Relaxed structures: NaMgAs

In NaMgAs, every Mg atom was replaced by Be, Zn or Ba. Each began in the structure of NaMgAs, and the atoms and the lattice relaxed within its symmetry.

NaZnAs (P4/nmm), relaxed in HSE06 (VASP):
{"group": "P4/nmm", "origin": 2, "cell": {"a": 4.165, "c": 7.062}, "sites": [["As", "2c", 0.25, 0.25, 0.2171], ["Na", "2c", 0.25, 0.25, 0.647], ["Zn", "2a", 0.25, 0.75, 0]]}
